Relaxed structures: SiSn

A uniaxial stress strained SiSn along [111]. Positive strain is tensile. The atoms and the rest of the lattice relaxed, so that the only stress is the imposed one.

SiSn (F-43m), -1% uniaxial strain along [111], relaxed in PBE (VASP):
{"group": "R3m", "cell": {"a": 4.299, "c": 10.406}, "sites": [["Si", "3a", 0, 0, 0.9994], ["Sn", "3a", 0, 0, 0.2506]]}

SiSn (F-43m), +1% uniaxial strain along [111], relaxed in PBE (VASP):
{"group": "R3m", "cell": {"a": 4.284, "c": 10.616}, "sites": [["Si", "3a", 0, 0, 0.9995], ["Sn", "3a", 0, 0, 0.7505]]}

SiSn (F-43m), +2% uniaxial strain along [111], relaxed in PBE (VASP):
{"group": "R3m", "cell": {"a": 4.277, "c": 10.721}, "sites": [["Si", "3a", 0, 0, 0.001], ["Sn", "3a", 0, 0, 0.249]]}

SiSn (F-43m), +2% uniaxial strain along [111], other dimensions held, relaxed in PBE (VASP):
{"group": "R3m", "cell": {"a": 4.291, "c": 10.721}, "sites": [["Si", "3a", 0, 0, 0.9992], ["Sn", "3a", 0, 0, 0.7508]]}
